Orthorhombic Ag7In from first principles

Ag7In was modelled from Ag7Al (Fmmm) by replacing Al by In.

The geometry is from r2SCAN (our DFT code, 500 eV cutoff) under symmetry constraints. Values from the hybrid HSE06 (our DFT code), PBEsol (our DFT code) and the machine-learned potential MACE-MPA-0 follow a separate relaxation.

Computing times, on virtual CPUs of a shared AMD EPYC server
Method | k-points | One run
r2SCAN (our DFT code) | 9×9×9 | 2.2 min on 1 CPU
r2SCAN (VASP) | 9×9×9 | not given
PBEsol (our DFT code) | 9×9×9 | 85 s on 1 CPU
TPSS (VASP) | 9×9×9 | not given
OFR2 (VASP) | 9×9×9 | not given
HSE06 (our DFT code) | 7×7×7 | 51 s on 8 CPUs
MACE-MPA-0 | n/a | under 1 s on 1 CPU
One run is the wall time to compute the 8-atom cell from scratch, at fixed geometry with those k-points, plus any analysis of its bands, orbitals and charges, which differs between methods.

HSE06 tends to make a metal's bands too wide and its moments too large, so a GGA is often nearer to measurement. The density of states is a broadened average over interpolated bands, and can be 20% or more from the value at the Fermi level itself.

Formation energy (eV/atom): r2SCAN gives −0.030, HSE06 gives −0.042, PBEsol gives −0.039, MACE-MPA-0 gives −0.032
Volume per atom (Å³): r2SCAN gives 17.80, HSE06 gives 18.18, PBEsol gives 17.18, MACE-MPA-0 gives 18.49
Bulk modulus (GPa): HSE06 gives 87, PBEsol gives 113, MACE-MPA-0 gives 75
Density of states at E_F (states/eV per atom): r2SCAN gives 0.27, HSE06 gives 0.22, PBEsol gives 0.28
Shear modulus (GPa): PBEsol gives 30, MACE-MPA-0 gives 22
Debye temperature from elasticity (K): PBEsol gives 221, MACE-MPA-0 gives 192
Highest phonon at Γ (cm⁻¹): HSE06 gives 152, PBEsol gives 167, MACE-MPA-0 gives 139

It has no band gap in r2SCAN. It has none in HSE06 either. The tight-binding model GFN1-xTB has no result, as its cell changes shape by over a third as it relaxes.

At 0 K, PBEsol finds no imaginary vibration at the zone centre.

The crystal is orthorhombic (Fmmm). Its primitive cell in extended XYZ format, in Å:
8
Lattice="4.1274 0 -5.8623 0 2.942 -5.8623 4.1274 2.942 0" pbc="T T T"
In 4.127 2.942 -5.862
Ag 0 0 0
Ag 4.127 2.942 -2.918
Ag 4.127 2.942 -8.806
Ag 2.064 1.471 -1.484
Ag 6.191 4.413 -10.24
Ag 2.064 1.471 -4.378
Ag 6.191 4.413 -7.347